Relaxed structures: WSeTe

A uniaxial stress strained WSeTe along [11-20]. Positive strain is tensile. The atoms and the rest of the lattice relaxed, so that the only stress is the imposed one.

WSeTe (P63mc), -1% uniaxial strain along [11-20], relaxed in PBE+D3(BJ):
{"group": "Cmc2_1", "cell": {"a": 3.353, "b": 5.875, "c": 13.26}, "sites": [["Se", "4a", 0, 0.3343, 0.1202], ["Te", "4a", 0, 0.3343, 0.3862], ["W", "4a", 0, 0.3332, 0.7435]]}

WSeTe (P63mc), +1% uniaxial strain along [11-20], relaxed in PBE+D3(BJ):
{"group": "Cmc2_1", "cell": {"a": 3.421, "b": 5.858, "c": 13.214}, "sites": [["Se", "4a", 0, 0.3323, 0.6206], ["Te", "4a", 0, 0.3323, 0.8858], ["W", "4a", 0, 0.3335, 0.2435]]}

WSeTe (P63mc), +2% uniaxial strain along [11-20], relaxed in PBE+D3(BJ):
{"group": "Cmc2_1", "cell": {"a": 3.455, "b": 5.848, "c": 13.191}, "sites": [["Se", "4a", 0, 0.3311, 0.6208], ["Te", "4a", 0, 0.3312, 0.8856], ["W", "4a", 0, 0.3337, 0.2435]]}

WSeTe (P63mc), +2% uniaxial strain along [11-20], other dimensions held, relaxed in PBE+D3(BJ):
{"group": "Cmc2_1", "cell": {"a": 3.455, "b": 5.867, "c": 13.237}, "sites": [["Se", "4a", 0, 0.3316, 0.6214], ["Te", "4a", 0, 0.3316, 0.8851], ["W", "4a", 0, 0.3335, 0.2436]]}
